Relaxed structures: MgZnO2

Biaxial strain was applied to MgZnO2 in the (0001) plane. Positive strain is tensile. The atoms and the rest of the lattice relaxed, so that the only stress is the imposed one.

MgZnO2 (P3m1), +0.5% biaxial strain in the (0001) plane, relaxed in LDA (VASP):
{"group": "P3m1", "cell": {"a": 3.248, "c": 5.038}, "sites": [["Mg", "1a", 0, 0, 0.492], ["O", "1a", 0, 0, 0.8833], ["O", "1c", "2/3", "1/3", 0.3873], ["Zn", "1c", "2/3", "1/3", 0.9981]]}

MgZnO2 (P3m1), +1% biaxial strain in the (0001) plane, relaxed in LDA (VASP):
{"group": "P3m1", "cell": {"a": 3.264, "c": 5.004}, "sites": [["Mg", "1a", 0, 0, 0.4904], ["O", "1a", 0, 0, 0.885], ["O", "1c", "2/3", "1/3", 0.3889], ["Zn", "1c", "2/3", "1/3", 0.9963]]}

MgZnO2 (P3m1), +1.5% biaxial strain in the (0001) plane, relaxed in LDA (VASP):
{"group": "P3m1", "cell": {"a": 3.28, "c": 4.966}, "sites": [["Mg", "1a", 0, 0, 0.4887], ["O", "1a", 0, 0, 0.8869], ["O", "1c", "2/3", "1/3", 0.3906], ["Zn", "1c", "2/3", "1/3", 0.9945]]}

MgZnO2 (P3m1), +1.5% biaxial strain in the (0001) plane, other dimensions held, relaxed in LDA (VASP):
{"group": "P3m1", "cell": {"a": 3.28, "c": 5.07}, "sites": [["Mg", "1a", 0, 0, 0.4917], ["O", "1a", 0, 0, 0.8839], ["O", "1c", "2/3", "1/3", 0.3872], ["Zn", "1c", "2/3", "1/3", 0.9979]]}
